Relaxed structures: Hf3CN2

The C and N atoms of Hf3CN2 were arranged in different patterns on the sites that they share. All patterns used one cell of 12 atoms with 6 of these sites, and the atoms and the lattice relaxed.

Hf3CN2 (Fmmm), relaxed in r2SCAN (our DFT code):
{"group": "Fmmm", "cell": {"a": 4.557, "b": 4.559, "c": 13.74}, "sites": [["C", "4b", 0, 0, 0.5], ["Hf", "4a", 0, 0, 0], ["Hf", "8i", 0, 0, 0.3363], ["N", "8i", 0, 0, 0.1693]]}

Hf3CN2 (Cmmm), relaxed in PBE (Quantum ESPRESSO):
{"group": "Cmmm", "cell": {"a": 4.583, "b": 13.738, "c": 4.576}, "sites": [["C", "4j", 0, 0.3337, 0.5], ["Hf", "2a", 0, 0, 0], ["Hf", "2c", 0, 0.5, 0.5], ["Hf", "4i", 0, 0.3334, 0], ["Hf", "4j", 0, 0.1678, 0.5], ["N", "2b", 0, 0.5, 0], ["N", "2d", 0, 0, 0.5], ["N", "4i", 0, 0.1653, 0]]}

Hf3CN2 (Cmcm), relaxed in PBE (Quantum ESPRESSO):
{"group": "Cmcm", "cell": {"a": 4.577, "b": 13.767, "c": 4.575}, "sites": [["C", "4c", 0, 0.0848, 0.25], ["Hf", "4c", 0, 0.0817, 0.75], ["Hf", "4c", 0, 0.2481, 0.25], ["Hf", "4c", 0, 0.4172, 0.75], ["N", "4c", 0, 0.2508, 0.75], ["N", "4c", 0, 0.4155, 0.25]]}
